Computed properties of Al2B2N3Sb (Cm)

Al2B2N3Sb was derived from Al2B2N3P (Cm; itself made from BN by substitution) by replacing P by Sb.

VASP relaxed the cell in PBEsol, with PBE PAW potentials (B, N, Al, Sb), a 520 eV cutoff, Gaussian smearing of 0.1 eV. A copy was also relaxed with the machine-learned potential PET-OMat-S.

Computing times, on virtual CPUs of a shared server
Method | k-points | One run
PBEsol (VASP) | 14×8×14 | 3.1 min on 4 CPUs
r2SCAN (VASP) | 14×8×14 | 5.1 min on 6 CPUs
PET-OMat-S | n/a | under 1 s on 1 CPU
One run is the wall time to compute the 8-atom cell from scratch, at fixed geometry with those k-points, plus any analysis of its bands, orbitals and charges, which differs between methods.

An atom moved by 0.9 Å as the cell relaxed, so its bonds may not be those that it was built with. The cell's proportions changed by 93% as it relaxed. A machine-learned potential finds that this structure, once disturbed, distorts and gains at least 24 meV per atom.

Monoclinic, Cm (No. 8), with a = 16.501 Å, b = 2.679 Å, c = 4.942 Å, β = 96.1°
B 2a (0.3973, 0, 0.657), 2a (0.1106, 0, 0.800)
N 2a (0.5849, 0, 0.708), 2a (0.4144, 0, 0.367), 2a (0.8894, 0, 0.791)
Al 2a (0.8666, 0, 0.151), 2a (0.5321, 0, 0.343)
Sb 2a (0.2047, 0, 0.182)

At 0 K, PET-OMat-S finds it unstable against strain.

Method | Formation energy (eV/atom) | Volume per atom (Å³)
PBEsol | −0.534 | 13.57
PET-OMat-S | −0.501 | 14.01

It has no band gap in PBEsol. Local-orbital LDA in the program SIESTA disagrees on the formation energy, giving −0.805 eV/atom.